Relaxed structures: ZrSi

In ZrSi, a fraction x of the Si atoms was replaced by Ge. Every composition used one cell of 8 atoms with 4 of these sites, and the atoms and the lattice relaxed.

ZrSi (Pnma), relaxed in HSE03:
{"group": "Pnma", "cell": {"a": 6.982, "b": 3.787, "c": 5.301}, "sites": [["Si", "4c", 0.0429, 0.25, 0.6379], ["Zr", "4c", 0.1755, 0.25, 0.1251]]}

Zr4Si3Ge (Pm), relaxed in PBEsol:
{"group": "Pm", "cell": {"a": 5.3, "b": 3.796, "c": 6.974, "beta": 90.06}, "sites": [["Ge", "1a", 0.355, 0, 0.0449], ["Si", "1a", 0.1376, 0, 0.5422], ["Si", "1b", 0.6472, 0.5, 0.9543], ["Si", "1b", 0.8625, 0.5, 0.4575], ["Zr", "1a", 0.6261, 0, 0.6743], ["Zr", "1a", 0.8703, 0, 0.1787], ["Zr", "1b", 0.1259, 0.5, 0.8192], ["Zr", "1b", 0.3754, 0.5, 0.329]]}

Zr2SiGe (Pmn21), relaxed in r2SCAN:
{"group": "Pmn2_1", "cell": {"a": 3.847, "b": 7.064, "c": 5.362}, "sites": [["Ge", "2a", 0, 0.2051, 0.8568], ["Si", "2a", 0, 0.7044, 0.6458], ["Zr", "2a", 0, 0.0769, 0.3715], ["Zr", "2a", 0, 0.5706, 0.1259]]}

Zr2SiGe (Pmn21), relaxed in r2SCAN+SOC:
{"group": "Pmn2_1", "cell": {"a": 3.847, "b": 7.064, "c": 5.362}, "sites": [["Ge", "2a", 0, 0.2051, 0.8568], ["Si", "2a", 0, 0.7044, 0.6459], ["Zr", "2a", 0, 0.0769, 0.3714], ["Zr", "2a", 0, 0.5706, 0.1259]]}

Zr2SiGe (Pmn21), relaxed in HSE03:
{"group": "Pmn2_1", "cell": {"a": 3.838, "b": 7.039, "c": 5.353}, "sites": [["Ge", "2a", 0, 0.2047, 0.8567], ["Si", "2a", 0, 0.7038, 0.6462], ["Zr", "2a", 0, 0.0777, 0.3717], ["Zr", "2a", 0, 0.5714, 0.1255]]}

Zr2SiGe (Pmn21), relaxed in HSE06:
{"group": "Pmn2_1", "cell": {"a": 3.834, "b": 7.032, "c": 5.351}, "sites": [["Ge", "2a", 0, 0.2047, 0.8568], ["Si", "2a", 0, 0.7038, 0.6461], ["Zr", "2a", 0, 0.0779, 0.3717], ["Zr", "2a", 0, 0.5716, 0.1254]]}

Zr4SiGe3 (Pm), relaxed in PBEsol:
{"group": "Pm", "cell": {"a": 5.342, "b": 3.857, "c": 7.013, "beta": 90.15}, "sites": [["Ge", "1a", 0.3472, 0, 0.0477], ["Ge", "1b", 0.6539, 0.5, 0.9523], ["Ge", "1b", 0.8559, 0.5, 0.4559], ["Si", "1a", 0.1455, 0, 0.5449], ["Zr", "1a", 0.6255, 0, 0.6745], ["Zr", "1a", 0.8696, 0, 0.1789], ["Zr", "1b", 0.1324, 0.5, 0.8179], ["Zr", "1b", 0.3699, 0.5, 0.3279]]}

ZrGe (Pnma), relaxed in HSE03:
{"group": "Pnma", "cell": {"a": 7.075, "b": 3.906, "c": 5.401}, "sites": [["Ge", "4c", 0.048, 0.25, 0.6521], ["Zr", "4c", 0.1762, 0.25, 0.1307]]}
